Relaxed structures: Au5Sn

Shear strain was applied to Au5Sn between [0001] and [1-100]. The strain is the decrease of the right angle between them, in hundredths of a radian. Only the atoms relaxed in the strained cells.

Au5Sn (R32), relaxed in MS-PBEl (VASP):
{"group": "R32", "cell": {"a": 5.08, "c": 14.415}, "sites": [["Au", "6c", 0, 0, 0.1705], ["Au", "9d", 0, 0.6723, 0], ["Sn", "3b", 0, 0, 0.5]]}

Au5Sn (R32), relaxed in revTPSS (VASP):
{"group": "R32", "cell": {"a": 5.075, "c": 14.374}, "sites": [["Au", "6c", 0, 0, 0.1696], ["Au", "9d", 0, 0.671, 0], ["Sn", "3b", 0, 0, 0.5]]}

Au5Sn (R32), +1.5% shear strain between [0001] and [1-100], relaxed in r2SCAN (VASP):
{"group": "C2", "cell": {"a": 8.891, "b": 5.133, "c": 5.64, "beta": 120.84}, "sites": [["Au", "2a", 0, 0.3286, 0], ["Au", "4c", 0.1642, 0.8355, 0], ["Au", "4c", 0.17, 0.0001, 0.5098], ["Sn", "2b", 0, 0.5002, 0.5]]}

Au5Sn (R32), +1.5% shear strain between [0001] and [1-100], relaxed in PBEsol (VASP):
{"group": "C2", "cell": {"a": 8.797, "b": 5.079, "c": 5.585, "beta": 120.81}, "sites": [["Au", "2a", 0, 0.3275, 0], ["Au", "4c", 0.1638, 0.8362, 0.0004], ["Au", "4c", 0.1705, 0.9999, 0.5115], ["Sn", "2b", 0, 0.5002, 0.5]]}

Au5Sn (R32), +1.5% shear strain between [0001] and [1-100], relaxed in MS-PBEl (VASP):
{"group": "C2", "cell": {"a": 8.798, "b": 5.08, "c": 5.592, "beta": 120.77}, "sites": [["Au", "2a", 0, 0.328, 0], ["Au", "4c", 0.1639, 0.836, 0.0002], ["Au", "4c", 0.1705, 0.9999, 0.5114], ["Sn", "2b", 0, 0.5002, 0.5]]}

Au5Sn (R32), +3% shear strain between [0001] and [1-100], relaxed in r2SCAN (VASP):
{"group": "C2", "cell": {"a": 8.892, "b": 5.133, "c": 5.602, "beta": 120.21}, "sites": [["Au", "2a", 0, 0.3283, 0], ["Au", "4c", 0.1641, 0.8349, 0.9999], ["Au", "4c", 0.17, 0.0006, 0.5095], ["Sn", "2b", 0, 0.5008, 0.5]]}

Au5Sn (R32), +3% shear strain between [0001] and [1-100], relaxed in PBEsol (VASP):
{"group": "C2", "cell": {"a": 8.798, "b": 5.079, "c": 5.548, "beta": 120.18}, "sites": [["Au", "2a", 0, 0.3273, 0], ["Au", "4c", 0.1638, 0.8357, 0.0006], ["Au", "4c", 0.1705, 0.0003, 0.5113], ["Sn", "2b", 0, 0.5008, 0.5]]}

Au5Sn (R32), +3% shear strain between [0001] and [1-100], relaxed in MS-PBEl (VASP):
{"group": "C2", "cell": {"a": 8.799, "b": 5.08, "c": 5.554, "beta": 120.14}, "sites": [["Au", "2a", 0, 0.3279, 0], ["Au", "4c", 0.1639, 0.8356, 0.0004], ["Au", "4c", 0.1705, 0.0002, 0.5112], ["Sn", "2b", 0, 0.5005, 0.5]]}

Au5Sn (R32), +4.5% shear strain between [0001] and [1-100], relaxed in r2SCAN (VASP):
{"group": "C2", "cell": {"a": 8.893, "b": 5.133, "c": 5.564, "beta": 119.58}, "sites": [["Au", "2a", 0, 0.3276, 0], ["Au", "4c", 0.164, 0.8339, 0.9997], ["Au", "4c", 0.17, 0.0015, 0.5091], ["Sn", "2b", 0, 0.5016, 0.5]]}

Au5Sn (R32), +4.5% shear strain between [0001] and [1-100], relaxed in PBEsol (VASP):
{"group": "C2", "cell": {"a": 8.799, "b": 5.079, "c": 5.51, "beta": 119.54}, "sites": [["Au", "2a", 0, 0.3268, 0], ["Au", "4c", 0.1638, 0.8349, 0.0007], ["Au", "4c", 0.1704, 0.0009, 0.5109], ["Sn", "2b", 0, 0.5016, 0.5]]}

Au5Sn (R32), +4.5% shear strain between [0001] and [1-100], relaxed in MS-PBEl (VASP):
{"group": "C2", "cell": {"a": 8.8, "b": 5.08, "c": 5.517, "beta": 119.51}, "sites": [["Au", "2a", 0, 0.3276, 0], ["Au", "4c", 0.1639, 0.8349, 0.0004], ["Au", "4c", 0.1704, 0.0009, 0.5109], ["Sn", "2b", 0, 0.501, 0.5]]}

Au5Sn (R32), +4.5% shear strain between [0001] and [1-100], relaxed in revTPSS (VASP):
{"group": "C2", "cell": {"a": 8.793, "b": 5.075, "c": 5.505, "beta": 119.56}, "sites": [["Au", "2a", 0, 0.3283, 0], ["Au", "4c", 0.1643, 0.8339, 0.9998], ["Au", "4c", 0.1695, 0.0012, 0.5081], ["Sn", "2b", 0, 0.5014, 0.5]]}
